Relaxed structures: SnS2

One point defect at a time was put into SnS2: Sn interstitial; Li interstitial. The perfect cell has 27 atoms. Its lattice was held, and the atoms relaxed.

A neutral Sn interstitial in SnS2 (P-3m1), 27-atom cell, relaxed in r2SCAN+D3(BJ) (VASP):
{"group": "R-3m", "cell": {"a": 10.974, "c": 17.829}, "sites": [["S", "18h", 0.0962, 0.5481, 0.4113], ["S", "18h", 0.1074, 0.5537, 0.754], ["S", "18h", 0.1109, 0.2217, 0.4176], ["Sn", "3a", 0, 0, 0], ["Sn", "3b", 0, 0, 0.5], ["Sn", "6c", 0, 0, 0.1913], ["Sn", "18g", 0, 0.3334, 0.5]]}

A neutral Sn interstitial in SnS2 (P-3m1), 27-atom cell, relaxed in PBE+D3(BJ) (GPAW):
{"group": "R-3m", "cell": {"a": 10.992, "c": 17.363}, "sites": [["S", "18h", 0.0947, 0.5473, 0.4075], ["S", "18h", 0.1072, 0.5536, 0.7517], ["S", "18h", 0.1105, 0.221, 0.4144], ["Sn", "3a", 0, 0, 0], ["Sn", "3b", 0, 0, 0.5], ["Sn", "6c", 0, 0, 0.1941], ["Sn", "18g", 0, 0.3336, 0.5]]}

A neutral Li interstitial in SnS2 (P-3m1), 27-atom cell, relaxed in r2SCAN+D3(BJ) (VASP):
{"group": "R-3m", "cell": {"a": 10.974, "c": 17.829}, "sites": [["Li", "3a", 0, 0, 0], ["S", "18h", 0.1048, 0.5524, 0.4141], ["S", "18h", 0.1078, 0.2157, 0.0873], ["S", "18h", 0.1097, 0.5548, 0.0848], ["Sn", "3b", 0, 0, 0.5], ["Sn", "6c", 0, 0, 0.1793], ["Sn", "18g", 0, 0.334, 0.5]]}

A neutral Li interstitial in SnS2 (P-3m1), 27-atom cell, relaxed in PBE+D3(BJ) (GPAW):
{"group": "R-3m", "cell": {"a": 10.992, "c": 17.363}, "sites": [["Li", "3a", 0, 0, 0], ["S", "18h", 0.1033, 0.5517, 0.41], ["S", "18h", 0.1076, 0.2152, 0.085], ["S", "18h", 0.1102, 0.5551, 0.0817], ["Sn", "3b", 0, 0, 0.5], ["Sn", "6c", 0, 0, 0.1815], ["Sn", "18g", 0, 0.3342, 0.5]]}
